Relaxed structures: Pb3S2Se

In Pb3S2Se, every Pb atom was replaced by Zn, Ge, Cd or Sn. Each began in the structure of Pb3S2Se, and the atoms and the lattice relaxed within its symmetry.

Zn3S2Se (P2/m), unstable to distortion according to a learned potential, relaxed in PBEsol (GPAW):
{"group": "P2/m", "cell": {"a": 6.478, "b": 3.589, "c": 8.893, "beta": 91.4}, "sites": [["S", "1f", 0, 0.5, 0.5], ["S", "1g", 0.5, 0, 0.5], ["S", "2m", 0.22, 0, 0.1658], ["Se", "2n", 0.2866, 0.5, 0.8342], ["Zn", "1b", 0, 0.5, 0], ["Zn", "1d", 0.5, 0, 0], ["Zn", "2m", 0.1907, 0, 0.6496], ["Zn", "2n", 0.307, 0.5, 0.3336]]}

Cd3S2Se (P2/m), relaxed in PBEsol (GPAW):
{"group": "P2/m", "cell": {"a": 6.706, "b": 3.862, "c": 9.483, "beta": 90.01}, "sites": [["Cd", "1b", 0, 0.5, 0], ["Cd", "1d", 0.5, 0, 0], ["Cd", "2m", 0.1603, 0, 0.3399], ["Cd", "2n", 0.3272, 0.5, 0.6643], ["S", "1f", 0, 0.5, 0.5], ["S", "1g", 0.5, 0, 0.5], ["S", "2m", 0.1653, 0, 0.8286], ["Se", "2n", 0.331, 0.5, 0.1675]]}

Sn3S2Se (P2/m), unstable to distortion according to a learned potential, relaxed in PBEsol (GPAW):
{"group": "P2/m", "cell": {"a": 7.106, "b": 4.107, "c": 10.058, "beta": 90.02}, "sites": [["S", "1f", 0, 0.5, 0.5], ["S", "1g", 0.5, 0, 0.5], ["S", "2m", 0.1665, 0, 0.1671], ["Se", "2n", 0.3331, 0.5, 0.8287], ["Sn", "1b", 0, 0.5, 0], ["Sn", "1d", 0.5, 0, 0], ["Sn", "2m", 0.1612, 0, 0.6601], ["Sn", "2n", 0.328, 0.5, 0.3362]]}

Sn3S2Se (P2/m), held on the lattice of Pb3S2Se, relaxed in PBEsol (GPAW):
{"group": "P2/m", "cell": {"a": 7.304, "b": 4.218, "c": 10.321, "beta": 90.03}, "sites": [["S", "1f", 0, 0.5, 0.5], ["S", "1g", 0.5, 0, 0.5], ["S", "2m", 0.1665, 0, 0.1672], ["Se", "2n", 0.3331, 0.5, 0.8293], ["Sn", "1b", 0, 0.5, 0], ["Sn", "1d", 0.5, 0, 0], ["Sn", "2m", 0.1619, 0, 0.6603], ["Sn", "2n", 0.3284, 0.5, 0.3359]]}
